Relaxed structures: HfRu2IrO8

In HfRu2IrO8, every Hf atom was replaced by Ti or Mo. Each began in the structure of HfRu2IrO8, and the atoms and the lattice relaxed within its symmetry.

TiRu2IrO8 (Pmmm), held on the lattice of HfRu2IrO8, spin-polarized, relaxed in PBE (VASP):
{"group": "Pmmm", "cell": {"a": 3.17, "b": 6.534, "c": 6.553}, "sites": [["Ir", "1f", 0.5, 0.5, 0], ["O", "2m", 0, 0.3059, 0], ["O", "2n", 0, 0.1908, 0.5], ["O", "2s", 0.5, 0, 0.1947], ["O", "2t", 0.5, 0.5, 0.3094], ["Ru", "1a", 0, 0, 0], ["Ru", "1d", 0.5, 0, 0.5], ["Ti", "1g", 0, 0.5, 0.5]]}
